Computed properties of Pt3CuAl4 (Pmmm)

Pt3CuAl4 was modelled from Rh3CuAl4 (Pmmm) by replacing Rh by Pt.

Method
The geometry is from r2SCAN (VASP, 500 eV cutoff) under symmetry constraints. Single-point runs followed with the hybrid M06-SX (VASP). Values from the machine-learned potential PET-OMat-S follow a separate relaxation.

Computing times, on virtual CPUs of a shared Intel Xeon server
Method | k-points | One run
r2SCAN (VASP) | 13×9×4 | not given
r2SCAN (GPAW) | 13×9×4 | 3.6 min on 8 CPUs
MS-PBEl (VASP) | 13×9×4 | not given
MS2 (GPAW) | 13×9×4 | 5 min on 4 CPUs
HSE06 (VASP) | 10×8×4 | not given
M06-SX (VASP) | 10×8×4 | not given
PET-OMat-S | n/a | under 1 s on 1 CPU
One run is the wall time to compute the 8-atom cell from scratch, at fixed geometry with those k-points, plus any analysis of its bands, orbitals and charges, which differs between methods. HSE06 (VASP) takes its exact exchange from every second k-point along each axis. M06-SX (VASP) takes its exact exchange from every second k-point along each axis.

M06-SX tends to make a metal's bands too wide and its moments too large, so a GGA is often nearer to measurement. M06-SX is a screened hybrid meta-GGA of the Minnesota family, meant for both molecules and solids. The density of states is a broadened average over interpolated bands, and can be 20% or more from the value at the Fermi level itself.

Structure
Orthorhombic, Pmmm (No. 47), with a = 3.282 Å, b = 4.137 Å, c = 8.280 Å
Al 1f (1/2, 1/2, 0), 1h (1/2, 1/2, 1/2), 2s (1/2, 0, 0.254)
Cu 1c (0, 0, 1/2)
Pt 1a (0, 0, 0), 2r (0, 1/2, 0.255)

Stability
At 0 K, PET-OMat-S finds it unstable, with imaginary vibration in a supercell of 64 atoms (down to 28i cm⁻¹).

Properties
Formation energy (eV/atom): r2SCAN gives −0.838, PET-OMat-S gives −0.778
Volume per atom (Å³): r2SCAN gives 14.05, PET-OMat-S gives 14.40
Bulk modulus (GPa): PET-OMat-S gives 162
Density of states at E_F (states/eV per atom): r2SCAN gives 0.26, M06-SX gives 0.18

It has no band gap in r2SCAN. It has none in HSE06 or M06-SX either.